Relaxed structures: SnSi7

In SnSi7, one Si atom in 28 (site 4 of 7) was replaced by Al, P or As. All runs used one cell of 32 atoms, in which the atoms and the lattice relaxed.

SnSi7 (Pmm2), relaxed in r2SCAN (VASP):
{"group": "Pmm2", "cell": {"a": 3.925, "b": 12.975, "c": 6.819}, "sites": [["Si", "2g", 0, 0.0944, 0.1641], ["Si", "2g", 0, 0.1718, 0.8554], ["Si", "2g", 0, 0.3528, 0.838], ["Si", "2g", 0, 0.4091, 0.1701], ["Si", "2h", 0.5, 0.1621, 0.3118], ["Si", "2h", 0.5, 0.3459, 0.3296], ["Si", "2h", 0.5, 0.4077, 0.6643], ["Sn", "2h", 0.5, 0.1052, 0.6667]]}

SnSi7 (Pmm2), relaxed in PBEsol (VASP):
{"group": "Pmm2", "cell": {"a": 3.913, "b": 12.932, "c": 6.819}, "sites": [["Si", "2g", 0, 0.094, 0.1641], ["Si", "2g", 0, 0.1723, 0.8566], ["Si", "2g", 0, 0.3536, 0.8385], ["Si", "2g", 0, 0.4091, 0.1701], ["Si", "2h", 0.5, 0.1621, 0.3112], ["Si", "2h", 0.5, 0.3461, 0.3297], ["Si", "2h", 0.5, 0.4074, 0.6638], ["Sn", "2h", 0.5, 0.1054, 0.666]]}

Al substituting for Si (site 4 of 7) in SnSi7 (Pmm2), 1 in 28, relaxed in r2SCAN (VASP):
32
Lattice="7.8318 0 0 -3.9159 -0.0044 -6.8203 0 13.0832 0.0082" pbc="T T T"
Si 3.916 1.228 -5.684
Si 0 1.321 -5.692
Si 0 5.356 -5.652
Si 3.916 5.357 -5.667
Si 0 7.718 -5.656
Si 3.916 7.707 -5.668
Si 3.916 11.835 -5.674
Al 0 11.924 -5.657
Si -1.963 2.168 -4.687
Si 1.963 2.168 -4.687
Si -1.989 10.903 -4.703
Si 1.989 10.903 -4.703
Si -1.969 4.542 -4.56
Si 1.969 4.542 -4.56
Si -1.973 8.537 -4.568
Si 1.973 8.537 -4.568
Sn 1.973 1.351 -2.282
Sn 5.859 1.351 -2.282
Si 1.949 5.342 -2.285
Si 5.883 5.342 -2.285
Si 1.949 7.732 -2.29
Si 5.883 7.732 -2.29
Sn 1.995 11.69 -2.295
Sn 5.837 11.69 -2.295
Si 0 4.585 -1.097
Si 3.916 4.637 -1.105
Si 3.916 8.438 -1.114
Si 0 8.489 -1.098
Si 0 2.228 -0.977
Si 3.916 2.3 -0.977
Si 0 10.847 -0.983
Si 3.916 10.759 -0.953

Al substituting for Si (site 4 of 7) in SnSi7 (Pmm2), 1 in 28, relaxed in PBEsol (VASP):
32
Lattice="7.8191 0 0 -3.9095 -0.0042 -6.8058 0 13.0545 0.008" pbc="T T T"
Si 3.91 1.217 -5.669
Si 0 1.329 -5.679
Si 3.91 5.344 -5.656
Si 3.91 7.691 -5.657
Si 3.91 11.814 -5.661
Si 0 5.339 -5.636
Si 0 7.698 -5.642
Al 0 11.918 -5.634
Si -1.964 2.162 -4.677
Si 1.964 2.162 -4.677
Si -1.984 10.879 -4.701
Si 1.984 10.879 -4.701
Si -1.968 4.531 -4.55
Si 1.968 4.531 -4.55
Si -1.969 8.517 -4.56
Si 1.969 8.517 -4.56
Sn 1.972 1.343 -2.276
Sn 5.847 1.343 -2.276
Si 1.943 5.33 -2.283
Si 5.876 5.33 -2.283
Si 1.942 7.718 -2.288
Si 5.877 7.718 -2.288
Sn 2.002 11.657 -2.292
Sn 5.817 11.657 -2.292
Si 0 4.575 -1.097
Si 3.91 4.641 -1.106
Si 3.91 8.406 -1.113
Si 0 8.473 -1.096
Si 0 2.219 -0.974
Si 3.91 2.305 -0.977
Si 0 10.83 -0.984
Si 3.91 10.727 -0.929

P substituting for Si (site 4 of 7) in SnSi7 (Pmm2), 1 in 28, relaxed in r2SCAN (VASP):
32
Lattice="7.9112 0 0 -3.9556 0.0071 -6.7805 0 12.8827 -0.0134" pbc="T T T"
Si 0 1.207 -5.668
Si 3.956 1.217 -5.674
Si 3.956 11.683 -5.71
Si 0 5.274 -5.625
Si 3.956 5.268 -5.625
Si 0 7.626 -5.615
Si 3.956 7.626 -5.631
P 0 11.651 -5.643
Si -1.98 2.063 -4.679
Si 1.98 2.063 -4.679
Si -2.015 10.812 -4.705
Si 2.015 10.812 -4.705
Si -1.971 4.457 -4.56
Si 1.971 4.457 -4.56
Si -1.981 8.432 -4.562
Si 1.981 8.432 -4.562
Sn 1.968 1.371 -2.253
Sn 5.944 1.371 -2.253
Si 1.981 5.25 -2.277
Si 5.93 5.25 -2.277
Si 1.983 7.648 -2.277
Si 5.928 7.648 -2.277
Sn 1.969 11.535 -2.266
Sn 5.942 11.535 -2.266
Si 0 4.571 -1.109
Si 3.956 4.554 -1.1
Si 0 8.312 -1.112
Si 3.956 8.339 -1.086
Si 0 2.234 -0.98
Si 3.956 2.202 -0.991
Si 0 10.647 -1.01
Si 3.956 10.693 -0.968

P substituting for Si (site 4 of 7) in SnSi7 (Pmm2), 1 in 28, relaxed in PBEsol (VASP):
32
Lattice="7.9034 0 0 -3.9517 0.0079 -6.7712 0 12.8314 -0.0149" pbc="T T T"
Si 0 1.187 -5.654
Si 3.952 1.212 -5.663
Si 3.952 11.643 -5.713
Si 3.952 5.245 -5.614
Si 0 5.251 -5.616
Si 0 7.598 -5.604
Si 3.952 7.601 -5.621
P 0 11.604 -5.629
Si -1.976 2.048 -4.674
Si 1.976 2.048 -4.674
Si -2.012 10.777 -4.707
Si 2.012 10.777 -4.707
Si -1.967 4.436 -4.556
Si 1.967 4.436 -4.556
Si -1.978 8.401 -4.558
Si 1.978 8.401 -4.558
Si 1.981 5.227 -2.28
Si 5.923 5.227 -2.28
Si 1.984 7.624 -2.279
Si 5.92 7.624 -2.279
Sn 1.97 11.486 -2.265
Sn 5.934 11.486 -2.265
Sn 1.964 1.371 -2.245
Sn 5.939 1.371 -2.245
Si 3.952 4.544 -1.1
Si 0 4.57 -1.11
Si 0 8.264 -1.113
Si 3.952 8.296 -1.084
Si 0 2.236 -0.972
Si 3.952 2.193 -0.98
Si 0 10.597 -1.014
Si 3.952 10.648 -0.962

As substituting for Si (site 4 of 7) in SnSi7 (Pmm2), 1 in 28, relaxed in r2SCAN (VASP):
32
Lattice="7.9139 0 0 -3.9569 0.0104 -6.8019 0 12.9631 -0.0197" pbc="T T T"
Si 3.957 1.233 -5.69
Si 0 1.32 -5.7
Si 0 5.314 -5.651
Si 3.957 5.304 -5.657
Si 3.957 7.658 -5.662
Si 3.957 11.756 -5.74
Si 0 7.675 -5.637
As 0 11.741 -5.643
Si -1.986 2.111 -4.69
Si 1.986 2.111 -4.69
Si -2.08 10.834 -4.685
Si 2.08 10.834 -4.685
Si -1.977 4.503 -4.574
Si 1.977 4.503 -4.574
Si -1.994 8.461 -4.572
Si 1.994 8.461 -4.572
Sn 1.97 1.377 -2.268
Sn 5.943 1.377 -2.268
Si 1.975 5.287 -2.286
Si 5.938 5.287 -2.286
Si 1.979 7.681 -2.284
Si 5.935 7.681 -2.284
Sn 1.98 11.611 -2.275
Sn 5.933 11.611 -2.275
Si 0 4.582 -1.115
Si 3.957 4.598 -1.116
Si 0 8.372 -1.12
Si 3.957 8.371 -1.101
Si 0 2.236 -0.987
Si 3.957 2.25 -1.018
Si 0 10.717 -1.027
Si 3.957 10.721 -1.016

As substituting for Si (site 4 of 7) in SnSi7 (Pmm2), 1 in 28, relaxed in PBEsol (VASP):
32
Lattice="7.91 0 0 -3.955 0.0115 -6.7924 0 12.9052 -0.0218" pbc="T T T"
Si 3.955 11.713 -5.751
Si 3.955 1.228 -5.677
Si 0 1.302 -5.688
Si 3.955 7.628 -5.651
Si 0 5.288 -5.642
Si 3.955 5.278 -5.648
Si 0 7.644 -5.628
As 0 11.69 -5.621
Si -1.983 2.097 -4.686
Si 1.983 2.097 -4.686
Si -2.087 10.79 -4.686
Si 2.087 10.79 -4.686
Si -1.975 4.483 -4.571
Si 1.975 4.483 -4.571
Si -1.991 8.421 -4.567
Si 1.991 8.421 -4.567
Sn 1.966 1.378 -2.262
Sn 5.944 1.378 -2.262
Si 1.977 5.259 -2.288
Si 5.933 5.259 -2.288
Si 1.979 7.652 -2.283
Si 5.931 7.652 -2.283
Sn 1.986 11.558 -2.275
Sn 5.924 11.558 -2.275
Si 0 4.576 -1.118
Si 3.955 4.586 -1.114
Si 0 8.321 -1.118
Si 3.955 8.325 -1.099
Si 0 2.235 -0.977
Si 3.955 2.239 -1.013
Si 0 10.664 -1.041
Si 3.955 10.672 -1.005
